Relaxed structures: CdZn3S3Te

A uniaxial stress strained CdZn3S3Te along [100]. Positive strain is tensile. Indices refer to the conventional cell of the ordered crystal (Cm). The atoms and the rest of the lattice relaxed, so that the only stress is the imposed one.

CdZn3S3Te (Cm), relaxed in revPBE0 (our DFT code):
{"group": "Cm", "cell": {"a": 15.142, "b": 4.032, "c": 7.047, "beta": 117.57}, "sites": [["Cd", "2a", 0.4833, 0.5, 0.3368], ["S", "2a", 0.0642, 0, 0.7412], ["S", "2a", 0.2965, 0.5, 0.1247], ["S", "2a", 0.3206, 0, 0.6542], ["Te", "2a", 0.073, 0.5, 0.2294], ["Zn", "2a", 0, 0.5, 0.8166], ["Zn", "2a", 0.2453, 0, 0.9083], ["Zn", "2a", 0.267, 0.5, 0.4388]]}

CdZn3S3Te (Cm), relaxed in WC (SIESTA):
{"group": "Cm", "cell": {"a": 14.954, "b": 3.992, "c": 6.927, "beta": 117.32}, "sites": [["Cd", "2a", 0.4794, 0.5, 0.3355], ["S", "2a", 0.0645, 0, 0.7422], ["S", "2a", 0.2934, 0.5, 0.1188], ["S", "2a", 0.3224, 0, 0.6554], ["Te", "2a", 0.074, 0.5, 0.2362], ["Zn", "2a", 0.0015, 0.5, 0.8193], ["Zn", "2a", 0.2451, 0, 0.9015], ["Zn", "2a", 0.2697, 0.5, 0.4411]]}

CdZn3S3Te (Cm), -1.5% uniaxial strain along [100], relaxed in HSE06 (our DFT code):
{"group": "Cm", "cell": {"a": 14.825, "b": 4.022, "c": 6.996, "beta": 116.76}, "sites": [["Cd", "2a", 0.4834, 0.5, 0.3411], ["S", "2a", 0.0645, 0, 0.7427], ["S", "2a", 0.296, 0.5, 0.1221], ["S", "2a", 0.3201, 0, 0.6516], ["Te", "2a", 0.0722, 0.5, 0.2286], ["Zn", "2a", 0.0002, 0.5, 0.8176], ["Zn", "2a", 0.2464, 0, 0.9082], ["Zn", "2a", 0.2671, 0.5, 0.4381]]}

CdZn3S3Te (Cm), -1.5% uniaxial strain along [100], relaxed in PBEsol (our DFT code):
{"group": "Cm", "cell": {"a": 14.64, "b": 3.969, "c": 6.894, "beta": 116.51}, "sites": [["Cd", "2a", 0.4813, 0.5, 0.3414], ["S", "2a", 0.0652, 0, 0.7445], ["S", "2a", 0.2943, 0.5, 0.1186], ["S", "2a", 0.3211, 0, 0.6518], ["Te", "2a", 0.0729, 0.5, 0.2309], ["Zn", "2a", 0.0008, 0.5, 0.8189], ["Zn", "2a", 0.2464, 0, 0.9053], ["Zn", "2a", 0.268, 0.5, 0.4385]]}

CdZn3S3Te (Cm), -1.5% uniaxial strain along [100], relaxed in r2SCAN (our DFT code):
{"group": "Cm", "cell": {"a": 14.765, "b": 4.0, "c": 6.947, "beta": 116.55}, "sites": [["Cd", "2a", 0.4818, 0.5, 0.3419], ["S", "2a", 0.0652, 0, 0.745], ["S", "2a", 0.2948, 0.5, 0.1187], ["S", "2a", 0.3211, 0, 0.6511], ["Te", "2a", 0.0728, 0.5, 0.231], ["Zn", "2a", 0.0008, 0.5, 0.8196], ["Zn", "2a", 0.2462, 0, 0.9055], ["Zn", "2a", 0.2673, 0.5, 0.4373]]}

CdZn3S3Te (Cm), -1.5% uniaxial strain along [100], relaxed in revPBE0 (our DFT code):
{"group": "Cm", "cell": {"a": 14.913, "b": 4.045, "c": 7.045, "beta": 116.83}, "sites": [["Cd", "2a", 0.484, 0.5, 0.3412], ["S", "2a", 0.0644, 0, 0.7423], ["S", "2a", 0.2964, 0.5, 0.123], ["S", "2a", 0.3199, 0, 0.6515], ["Te", "2a", 0.072, 0.5, 0.2278], ["Zn", "2a", 0.2464, 0, 0.9092], ["Zn", "2a", 0.2668, 0.5, 0.4378], ["Zn", "2a", 0.5, 0, 0.8173]]}

CdZn3S3Te (Cm), -1.5% uniaxial strain along [100], relaxed in WC (SIESTA):
{"group": "Cm", "cell": {"a": 14.732, "b": 4.006, "c": 6.929, "beta": 116.55}, "sites": [["Cd", "2a", 0.4798, 0.5, 0.3406], ["S", "2a", 0.0648, 0, 0.7438], ["S", "2a", 0.2932, 0.5, 0.1161], ["S", "2a", 0.3218, 0, 0.6515], ["Te", "2a", 0.0729, 0.5, 0.2351], ["Zn", "2a", 0.0017, 0.5, 0.821], ["Zn", "2a", 0.2463, 0, 0.9023], ["Zn", "2a", 0.2696, 0.5, 0.4397]]}

CdZn3S3Te (Cm), +1.5% uniaxial strain along [100], relaxed in HSE06 (our DFT code):
{"group": "Cm", "cell": {"a": 15.07, "b": 3.997, "c": 6.999, "beta": 116.71}, "sites": [["Cd", "2a", 0.482, 0.5, 0.6317], ["S", "2a", 0.0641, 0, 0.3876], ["S", "2a", 0.2962, 0.5, 0.467], ["S", "2a", 0.3216, 0, 0.9861], ["Te", "2a", 0.0741, 0.5, 0.9161], ["Zn", "2a", 0.0003, 0.5, 0.1842], ["Zn", "2a", 0.2443, 0, 0.5822], ["Zn", "2a", 0.2675, 0.5, 0.0951]]}

CdZn3S3Te (Cm), +1.5% uniaxial strain along [100], relaxed in PBEsol (our DFT code):
{"group": "Cm", "cell": {"a": 14.904, "b": 3.946, "c": 6.893, "beta": 116.69}, "sites": [["Cd", "2a", 0.4801, 0.5, 0.6282], ["S", "2a", 0.0648, 0, 0.3873], ["S", "2a", 0.2945, 0.5, 0.4665], ["S", "2a", 0.3225, 0, 0.9871], ["Te", "2a", 0.0749, 0.5, 0.9154], ["Zn", "2a", 0.0008, 0.5, 0.1845], ["Zn", "2a", 0.2443, 0, 0.5852], ["Zn", "2a", 0.2681, 0.5, 0.0959]]}

CdZn3S3Te (Cm), +1.5% uniaxial strain along [100], relaxed in r2SCAN (our DFT code):
{"group": "Cm", "cell": {"a": 15.017, "b": 3.977, "c": 6.948, "beta": 116.64}, "sites": [["Cd", "2a", 0.4804, 0.5, 0.6291], ["S", "2a", 0.0646, 0, 0.3868], ["S", "2a", 0.2948, 0.5, 0.4672], ["S", "2a", 0.3226, 0, 0.9879], ["Te", "2a", 0.075, 0.5, 0.9154], ["Zn", "2a", 0.001, 0.5, 0.1839], ["Zn", "2a", 0.2438, 0, 0.5839], ["Zn", "2a", 0.2679, 0.5, 0.0959]]}

CdZn3S3Te (Cm), +1.5% uniaxial strain along [100], relaxed in revPBE0 (our DFT code):
{"group": "Cm", "cell": {"a": 15.155, "b": 4.02, "c": 7.05, "beta": 116.74}, "sites": [["Cd", "2a", 0.4827, 0.5, 0.6326], ["S", "2a", 0.064, 0, 0.3876], ["S", "2a", 0.2967, 0.5, 0.4673], ["S", "2a", 0.3213, 0, 0.9862], ["Te", "2a", 0.0739, 0.5, 0.9166], ["Zn", "2a", 0, 0.5, 0.184], ["Zn", "2a", 0.2443, 0, 0.5809], ["Zn", "2a", 0.2672, 0.5, 0.0949]]}

CdZn3S3Te (Cm), +1.5% uniaxial strain along [100], relaxed in WC (SIESTA):
{"group": "Cm", "cell": {"a": 14.972, "b": 3.979, "c": 6.923, "beta": 116.57}, "sites": [["Cd", "2a", 0.4785, 0.5, 0.6268], ["S", "2a", 0.0642, 0, 0.3876], ["S", "2a", 0.2933, 0.5, 0.4662], ["S", "2a", 0.3233, 0, 0.9876], ["Te", "2a", 0.0751, 0.5, 0.9117], ["Zn", "2a", 0.0016, 0.5, 0.1848], ["Zn", "2a", 0.244, 0, 0.5877], ["Zn", "2a", 0.27, 0.5, 0.0976]]}

CdZn3S3Te (Cm), +3% uniaxial strain along [100], relaxed in HSE06 (our DFT code):
{"group": "Cm", "cell": {"a": 15.044, "b": 3.986, "c": 7.001, "beta": 115.6}, "sites": [["Cd", "2a", 0.4814, 0.5, 0.6342], ["S", "2a", 0.0639, 0, 0.3877], ["S", "2a", 0.2964, 0.5, 0.4664], ["S", "2a", 0.3222, 0, 0.9856], ["Te", "2a", 0.0749, 0.5, 0.9157], ["Zn", "2a", 0.0002, 0.5, 0.1846], ["Zn", "2a", 0.2432, 0, 0.5808], ["Zn", "2a", 0.2676, 0.5, 0.095]]}

CdZn3S3Te (Cm), +3% uniaxial strain along [100], relaxed in PBEsol (our DFT code):
{"group": "Cm", "cell": {"a": 14.87, "b": 3.936, "c": 6.892, "beta": 115.54}, "sites": [["Cd", "2a", 0.4795, 0.5, 0.6314], ["S", "2a", 0.0645, 0, 0.3874], ["S", "2a", 0.2948, 0.5, 0.4656], ["S", "2a", 0.3231, 0, 0.986], ["Te", "2a", 0.0758, 0.5, 0.9149], ["Zn", "2a", 0.0008, 0.5, 0.185], ["Zn", "2a", 0.2432, 0, 0.584], ["Zn", "2a", 0.2683, 0.5, 0.0957]]}

CdZn3S3Te (Cm), +3% uniaxial strain along [100], relaxed in r2SCAN (our DFT code):
{"group": "Cm", "cell": {"a": 14.983, "b": 3.967, "c": 6.948, "beta": 115.49}, "sites": [["Cd", "2a", 0.0202, 0, 0.3676], ["S", "2a", 0.1767, 0.5, 0.0131], ["S", "2a", 0.205, 0, 0.5338], ["S", "2a", 0.4358, 0.5, 0.6131], ["Te", "2a", 0.424, 0, 0.0849], ["Zn", "2a", 0.2318, 0, 0.9043], ["Zn", "2a", 0.2574, 0.5, 0.4177], ["Zn", "2a", 0.499, 0, 0.8155]]}

CdZn3S3Te (Cm), +3% uniaxial strain along [100], relaxed in revPBE0 (our DFT code):
{"group": "Cm", "cell": {"a": 15.131, "b": 4.01, "c": 7.054, "beta": 115.64}, "sites": [["Cd", "2a", 0.4821, 0.5, 0.6352], ["S", "2a", 0.0637, 0, 0.3877], ["S", "2a", 0.2969, 0.5, 0.4667], ["S", "2a", 0.322, 0, 0.9858], ["Te", "2a", 0.0747, 0.5, 0.9164], ["Zn", "2a", 0.2431, 0, 0.5791], ["Zn", "2a", 0.2674, 0.5, 0.0948], ["Zn", "2a", 0.5, 0, 0.1844]]}

CdZn3S3Te (Cm), +3% uniaxial strain along [100], relaxed in WC (SIESTA):
{"group": "Cm", "cell": {"a": 14.931, "b": 3.968, "c": 6.915, "beta": 115.36}, "sites": [["Cd", "2a", 0.0224, 0, 0.3693], ["S", "2a", 0.1758, 0.5, 0.014], ["S", "2a", 0.2066, 0, 0.5347], ["S", "2a", 0.4363, 0.5, 0.6123], ["Te", "2a", 0.4236, 0, 0.0889], ["Zn", "2a", 0.2294, 0, 0.9023], ["Zn", "2a", 0.2576, 0.5, 0.4134], ["Zn", "2a", 0.4983, 0, 0.8151]]}

CdZn3S3Te (Cm), +3% uniaxial strain along [100], other dimensions held, relaxed in HSE06 (our DFT code):
{"group": "Cm", "cell": {"a": 15.246, "b": 4.009, "c": 7.043, "beta": 116.33}, "sites": [["Cd", "2a", 0.0177, 0, 0.3667], ["S", "2a", 0.1783, 0.5, 0.0135], ["S", "2a", 0.2027, 0, 0.5326], ["S", "2a", 0.436, 0.5, 0.6116], ["Te", "2a", 0.4257, 0, 0.083], ["Zn", "2a", 0.0001, 0.5, 0.8161], ["Zn", "2a", 0.2332, 0, 0.9057], ["Zn", "2a", 0.2563, 0.5, 0.4207]]}

CdZn3S3Te (Cm), +3% uniaxial strain along [100], other dimensions held, relaxed in PBEsol (our DFT code):
{"group": "Cm", "cell": {"a": 15.086, "b": 3.957, "c": 6.937, "beta": 116.34}, "sites": [["Cd", "2a", 0.4805, 0.5, 0.6302], ["S", "2a", 0.0646, 0, 0.3882], ["S", "2a", 0.2959, 0.5, 0.4668], ["S", "2a", 0.3225, 0, 0.9869], ["Te", "2a", 0.0751, 0.5, 0.9168], ["Zn", "2a", 0.0003, 0.5, 0.1842], ["Zn", "2a", 0.2437, 0, 0.5822], ["Zn", "2a", 0.2674, 0.5, 0.0948]]}

CdZn3S3Te (Cm), +3% uniaxial strain along [100], other dimensions held, relaxed in r2SCAN (our DFT code):
{"group": "Cm", "cell": {"a": 15.199, "b": 3.988, "c": 6.992, "beta": 116.28}, "sites": [["Cd", "2a", 0.0193, 0, 0.369], ["S", "2a", 0.1773, 0.5, 0.0121], ["S", "2a", 0.204, 0, 0.5326], ["S", "2a", 0.4356, 0.5, 0.6123], ["Te", "2a", 0.4248, 0, 0.0834], ["Zn", "2a", 0.2328, 0, 0.9052], ["Zn", "2a", 0.2569, 0.5, 0.4193], ["Zn", "2a", 0.4994, 0, 0.8162]]}

CdZn3S3Te (Cm), +3% uniaxial strain along [100], other dimensions held, relaxed in revPBE0 (our DFT code):
{"group": "Cm", "cell": {"a": 15.331, "b": 4.032, "c": 7.093, "beta": 116.36}, "sites": [["Cd", "2a", 0.0171, 0, 0.3658], ["S", "2a", 0.1785, 0.5, 0.0132], ["S", "2a", 0.2023, 0, 0.5323], ["S", "2a", 0.4361, 0.5, 0.6117], ["Te", "2a", 0.4259, 0, 0.0825], ["Zn", "2a", 0.0004, 0.5, 0.8163], ["Zn", "2a", 0.2334, 0, 0.9059], ["Zn", "2a", 0.2565, 0.5, 0.4224]]}

CdZn3S3Te (Cm), +3% uniaxial strain along [100], other dimensions held, relaxed in WC (SIESTA):
{"group": "Cm", "cell": {"a": 15.162, "b": 3.992, "c": 6.971, "beta": 116.24}, "sites": [["Cd", "2a", 0.4792, 0.5, 0.6299], ["S", "2a", 0.064, 0, 0.3888], ["S", "2a", 0.295, 0.5, 0.4662], ["S", "2a", 0.3231, 0, 0.9862], ["Te", "2a", 0.0754, 0.5, 0.914], ["Zn", "2a", 0.0009, 0.5, 0.1847], ["Zn", "2a", 0.2433, 0, 0.5843], ["Zn", "2a", 0.2692, 0.5, 0.096]]}
